Relaxed structures: Hf2Ti3N5

Biaxial strain was applied to Hf2Ti3N5 in the (010) plane. Positive strain is tensile. The atoms and the rest of the lattice relaxed, so that the only stress is the imposed one.

Hf2Ti3N5 (Immm), -1.5% biaxial strain in the (010) plane, relaxed in PBEsol (VASP):
{"group": "Immm", "cell": {"a": 3.021, "b": 4.372, "c": 15.067}, "sites": [["Hf", "4i", 0, 0, 0.1967], ["N", "2d", 0, 0.5, 0], ["N", "4j", 0, 0.5, 0.1963], ["N", "4j", 0, 0.5, 0.4047], ["Ti", "2a", 0, 0, 0], ["Ti", "4i", 0, 0, 0.4054]]}

Hf2Ti3N5 (Immm), +1.5% biaxial strain in the (010) plane, relaxed in PBEsol (VASP):
{"group": "Immm", "cell": {"a": 3.113, "b": 4.326, "c": 15.525}, "sites": [["Hf", "4i", 0, 0, 0.1957], ["N", "2d", 0, 0.5, 0], ["N", "4j", 0, 0.5, 0.198], ["N", "4j", 0, 0.5, 0.4039], ["Ti", "2a", 0, 0, 0], ["Ti", "4i", 0, 0, 0.4068]]}

Hf2Ti3N5 (Immm), +3% biaxial strain in the (010) plane, relaxed in PBEsol (VASP):
{"group": "Immm", "cell": {"a": 3.159, "b": 4.304, "c": 15.755}, "sites": [["Hf", "4i", 0, 0, 0.1952], ["N", "2d", 0, 0.5, 0], ["N", "4j", 0, 0.5, 0.1988], ["N", "4j", 0, 0.5, 0.4034], ["Ti", "2a", 0, 0, 0], ["Ti", "4i", 0, 0, 0.4075]]}

Hf2Ti3N5 (Immm), +3% biaxial strain in the (010) plane, other dimensions held, relaxed in PBEsol (VASP):
{"group": "Immm", "cell": {"a": 3.159, "b": 4.348, "c": 15.755}, "sites": [["Hf", "4i", 0, 0, 0.1953], ["N", "2d", 0, 0.5, 0], ["N", "4j", 0, 0.5, 0.1988], ["N", "4j", 0, 0.5, 0.4033], ["Ti", "2a", 0, 0, 0], ["Ti", "4i", 0, 0, 0.4076]]}
